Relaxed structures: Hf5Cu3

One point defect at a time was put into Hf5Cu3: Cu vacancy (13-fold site); Hf vacancy (site 3 of 3); N interstitial. The perfect cell has 32 atoms. Its lattice was held, and the atoms relaxed.

Hf5Cu3 (P4/mmm), relaxed in r2SCAN:
{"group": "P4/mmm", "cell": {"a": 3.157, "c": 14.512}, "sites": [["Cu", "1b", 0, 0, 0.5], ["Cu", "2h", 0.5, 0.5, 0.112], ["Hf", "1a", 0, 0, 0], ["Hf", "2g", 0, 0, 0.2352], ["Hf", "2h", 0.5, 0.5, 0.3794]]}

Hf5Cu3 (P4/mmm), relaxed in PBEsol:
{"group": "P4/mmm", "cell": {"a": 3.131, "c": 14.387}, "sites": [["Cu", "1b", 0, 0, 0.5], ["Cu", "2h", 0.5, 0.5, 0.1147], ["Hf", "1a", 0, 0, 0], ["Hf", "2g", 0, 0, 0.2357], ["Hf", "2h", 0.5, 0.5, 0.3799]]}

A neutral Cu vacancy (13-fold site) in Hf5Cu3 (P4/mmm), 32-atom cell, relaxed in r2SCAN:
{"group": "I4mm", "cell": {"a": 6.314, "c": 29.023}, "sites": [["Cu", "2a", 0, 0, 0.1949], ["Cu", "2a", 0, 0, 0.6969], ["Cu", "2a", 0, 0, 0.806], ["Cu", "4b", 0, 0.5, 0.1945], ["Cu", "4b", 0, 0.5, 0.3054], ["Cu", "8c", 0.2469, 0.2469, 0.9993], ["Hf", "2a", 0, 0, 0.0607], ["Hf", "2a", 0, 0, 0.4394], ["Hf", "2a", 0, 0, 0.56], ["Hf", "2a", 0, 0, 0.938], ["Hf", "4b", 0, 0.5, 0.0602], ["Hf", "4b", 0, 0.5, 0.4382], ["Hf", "8c", 0.2461, 0.2461, 0.2517], ["Hf", "8c", 0.2472, 0.2472, 0.366], ["Hf", "8c", 0.249, 0.249, 0.6329]]}

A neutral Cu vacancy (13-fold site) in Hf5Cu3 (P4/mmm), 32-atom cell, relaxed in PBEsol:
{"group": "I4mm", "cell": {"a": 6.262, "c": 28.775}, "sites": [["Cu", "2a", 0, 0, 0.1939], ["Cu", "2a", 0, 0, 0.6956], ["Cu", "2a", 0, 0, 0.8082], ["Cu", "4b", 0, 0.5, 0.1935], ["Cu", "4b", 0, 0.5, 0.3067], ["Cu", "8c", 0.2462, 0.2462, 0.9994], ["Hf", "2a", 0, 0, 0.0606], ["Hf", "2a", 0, 0, 0.4399], ["Hf", "2a", 0, 0, 0.5597], ["Hf", "2a", 0, 0, 0.9379], ["Hf", "4b", 0, 0.5, 0.06], ["Hf", "4b", 0, 0.5, 0.4383], ["Hf", "8c", 0.2462, 0.2462, 0.3662], ["Hf", "8c", 0.2466, 0.2466, 0.2517], ["Hf", "8c", 0.2489, 0.2489, 0.6327]]}

A neutral Hf vacancy (site 3 of 3) in Hf5Cu3 (P4/mmm), 32-atom cell, relaxed in r2SCAN:
{"group": "I4mm", "cell": {"a": 6.314, "c": 29.023}, "sites": [["Cu", "2a", 0, 0, 0.1961], ["Cu", "2a", 0, 0, 0.3066], ["Cu", "2a", 0, 0, 0.6932], ["Cu", "2a", 0, 0, 0.8079], ["Cu", "4b", 0, 0.5, 0.1944], ["Cu", "4b", 0, 0.5, 0.3085], ["Cu", "8c", 0.2207, 0.2207, 0.4947], ["Hf", "2a", 0, 0, 0.0569], ["Hf", "2a", 0, 0, 0.5606], ["Hf", "2a", 0, 0, 0.9428], ["Hf", "4b", 0, 0.5, 0.0576], ["Hf", "4b", 0, 0.5, 0.4422], ["Hf", "8c", 0.2467, 0.2467, 0.8694], ["Hf", "8c", 0.2478, 0.2478, 0.132], ["Hf", "8c", 0.249, 0.249, 0.7515]]}

A neutral Hf vacancy (site 3 of 3) in Hf5Cu3 (P4/mmm), 32-atom cell, relaxed in PBEsol:
{"group": "I4mm", "cell": {"a": 6.262, "c": 28.775}, "sites": [["Cu", "2a", 0, 0, 0.1951], ["Cu", "2a", 0, 0, 0.3086], ["Cu", "2a", 0, 0, 0.6915], ["Cu", "2a", 0, 0, 0.8104], ["Cu", "4b", 0, 0.5, 0.1929], ["Cu", "4b", 0, 0.5, 0.31], ["Cu", "8c", 0.2175, 0.2175, 0.4938], ["Hf", "2a", 0, 0, 0.0563], ["Hf", "2a", 0, 0, 0.5611], ["Hf", "2a", 0, 0, 0.9432], ["Hf", "4b", 0, 0.5, 0.0573], ["Hf", "4b", 0, 0.5, 0.442], ["Hf", "8c", 0.2473, 0.2473, 0.1317], ["Hf", "8c", 0.2481, 0.2481, 0.8702], ["Hf", "8c", 0.2487, 0.2487, 0.7516]]}

A neutral N interstitial in Hf5Cu3 (P4/mmm), 32-atom cell, relaxed in r2SCAN:
33
Lattice="0 6.3138 0 -6.3138 0 0 3.1569 3.1569 14.5115" pbc="T T T"
Hf -3.154 3.171 0.101
Hf -0.003 3.171 0.101
Cu -4.735 1.444 1.588
Cu -1.578 1.463 1.628
Cu -4.735 4.901 1.625
Cu -1.578 4.889 1.732
Hf -3.163 3.172 3.375
Hf 0.006 3.172 3.375
Hf -3.166 6.345 3.415
Hf 0.009 6.345 3.415
Hf -4.735 1.604 5.526
Hf -1.578 1.607 5.483
Hf -4.735 4.745 5.483
Hf -1.578 4.749 5.456
Cu -3.116 3.211 7.208
Cu -0.041 3.211 7.208
Cu -3.117 6.285 7.208
Cu -0.04 6.285 7.208
Hf 1.578 4.738 8.932
Hf -1.578 7.911 8.932
Hf 1.578 7.899 8.881
Hf -1.578 4.733 9.027
N 1.578 7.923 11.039
Hf -3.171 6.333 11.107
Hf 0.014 6.333 11.107
Hf -3.171 3.144 11.162
Hf 0.014 3.144 11.162
Cu -1.578 4.902 12.947
Cu 1.578 4.865 12.886
Cu -1.578 7.75 12.891
Cu 1.578 7.744 12.997
Hf -3.158 3.167 14.449
Hf 0.001 3.167 14.449

A neutral N interstitial in Hf5Cu3 (P4/mmm), 32-atom cell, relaxed in PBEsol:
33
Lattice="0 6.2621 0 -6.2621 0 0 3.1311 3.1311 14.3873" pbc="T T T"
Hf -3.129 3.145 0.096
Hf -0.002 3.145 0.096
Cu -4.697 1.451 1.621
Cu -1.566 1.467 1.649
Cu -4.697 4.836 1.646
Cu -1.566 4.829 1.728
Hf -3.14 3.14 3.354
Hf 0.009 3.14 3.354
Hf -3.141 6.29 3.398
Hf 0.01 6.29 3.398
Hf -1.566 1.59 5.441
Hf -4.697 4.703 5.441
Hf -1.566 4.706 5.412
Hf -4.697 1.588 5.483
Cu -3.084 3.191 7.144
Cu -0.047 3.191 7.144
Cu -3.083 6.227 7.141
Cu -0.049 6.227 7.141
Hf 1.566 7.839 8.777
Hf -1.566 4.696 8.944
Hf 1.566 4.702 8.856
Hf -1.566 7.847 8.856
N 1.566 7.859 10.917
Hf -3.144 6.284 11.005
Hf 0.013 6.284 11.005
Hf -3.144 3.124 11.068
Hf 0.013 3.124 11.068
Cu 1.566 4.813 12.746
Cu -1.566 7.71 12.748
Cu -1.566 4.844 12.802
Cu 1.566 7.702 12.872
Hf -3.13 3.143 14.333
Hf -0.001 3.143 14.333
